Crystal record: BaCoWSnO6 (F-43m)

BaCoWSnO6 was modelled from BaMnWSnO6 (F-43m) by replacing Mn by Co.

We optimised the atoms and lattice with plane-wave PBEsol in VASP, keeping the symmetry. For comparison we relaxed it with the machine-learned potential SevenNet-l3i5.

Computing times, on virtual CPUs of a shared server
Method | k-points | One run
PBEsol (VASP) | 7×7×7 | 3.5 min on 1 CPU
SevenNet-l3i5 | n/a | under 1 s on 1 CPU
One run is the wall time to compute the 10-atom cell from scratch, at fixed geometry with those k-points, plus any analysis of its bands, orbitals and charges, which differs between methods.

A machine-learned potential finds that this structure, once disturbed, distorts and gains at least 36 meV per atom. The density of states is a broadened average over interpolated bands, and can be 20% or more from the value at the Fermi level itself. PBEsol often misses the gap of magnetic compounds like this one. The spins were started parallel, and another order may lie lower.

data_BaCoWSnO6
_symmetry_space_group_name_H-M 'F-43m'
_symmetry_Int_Tables_number 216
_cell_length_a 7.96
_cell_length_b 7.96
_cell_length_c 7.96
_cell_angle_alpha 90
_cell_angle_beta 90
_cell_angle_gamma 90
loop_
_atom_site_label
_atom_site_fract_x
_atom_site_fract_y
_atom_site_fract_z
O1 0 0 0.2571
Co1 0 0 0
Sn1 0.25 0.25 0.75
Ba1 0.25 0.25 0.25
W1 0 0 0.5

At 0 K, SevenNet-l3i5 finds it unstable, with imaginary vibration at the zone centre (down to 132i cm⁻¹).

Property | Method and value
Formation energy (eV/atom) | PBEsol gives −1.902
Spin moment per atom (μB) | PBEsol gives 0.30
Volume per atom (Å³) | PBEsol gives 12.61, SevenNet-l3i5 gives 13.52
Density of states at E_F (states/eV per atom) | PBEsol gives 0.45

It has no band gap in PBEsol, and the states at the Fermi level are mainly Co d.